Tetragonal ZrTi2Fe3 from first principles

The starting structure is a calculated one from the Alexandria database (agm005772418).

How was it computed?
Structure relaxed by PBEsol in our DFT code. Also run on that structure: the hybrid HSE06 (our DFT code). Relaxed separately: the machine-learned potential SevenNet-l3i5 and r2SCAN (our DFT code).

Computing times, on virtual CPUs of a shared AMD EPYC server
Method | k-points | One run
PBEsol (our DFT code) | 12×12×4 | 24 s on 1 CPU
r2SCAN (our DFT code) | 12×12×4 | 25 s on 1 CPU
OFR2 (VASP) | 12×12×4 | not given
HSE06 (our DFT code) | 11×11×4 | 29 s on 6 CPUs
SevenNet-l3i5 | n/a | under 1 s on 1 CPU
PBEsol+DMFT (w2dynamics) | 12×12×4 | not given
One run is the wall time to compute the 6-atom cell from scratch, at fixed geometry with those k-points, plus any analysis of its bands, orbitals and charges, which differs between methods. DMFT's k-points and times are for primitive cells, which can have fewer atoms, and one run covers its bands and all the iterations of its loop.

The properties listed below are for a state with no moment on Fe. HSE06 tends to make a metal's bands too wide and its moments too large, so a GGA is often nearer to measurement. The density of states is a broadened average over interpolated bands, and can be 20% or more from the value at the Fermi level itself.

Where are the atoms?
data_ZrTi2Fe3
_symmetry_space_group_name_H-M 'P4/mmm'
_symmetry_Int_Tables_number 123
_cell_length_a 2.982
_cell_length_b 2.982
_cell_length_c 9.012
_cell_angle_alpha 90
_cell_angle_beta 90
_cell_angle_gamma 90
loop_
_atom_site_label
_atom_site_fract_x
_atom_site_fract_y
_atom_site_fract_z
Ti1 0 0 0.3395
Fe1 0.5 0.5 0.5
Fe2 0.5 0.5 0.1829
Zr1 0 0 0

What does the calculation predict?
Property | PBEsol | HSE06 | SevenNet-l3i5 | r2SCAN
Formation energy (eV/atom) | −0.357 | n/a | −0.374 | −0.112
Volume per atom (Å³) | 13.35 | n/a | 13.92 | 13.69
Bulk modulus (GPa) | 195 | n/a | 163 | 188
Density of states at E_F (states/eV per atom) | 0.43 | 0.17 | n/a | 0.24
Shear modulus (GPa) | 80 | n/a | 46 | 96
Debye temperature from elasticity (K) | 465 | n/a | 356 | 507
Highest phonon at Γ (cm⁻¹) | 364 | n/a | 281 | 373

It has no band gap in PBEsol. It has none in HSE06 either. Dynamical mean-field theory (PBEsol+DMFT in w2dynamics; U = 6.6 eV and J = 0.82 eV on Fe d; U = 3.7 eV and J = 0.57 eV on Ti d) describes the paramagnet at 600 K. Such results depend on U and J. The paramagnet is a Fermi liquid. It has a mass enhancement of 1.3 and no large unscreened d moment.

What is known of its stability?
At 0 K, PBEsol finds no imaginary vibration at the zone centre.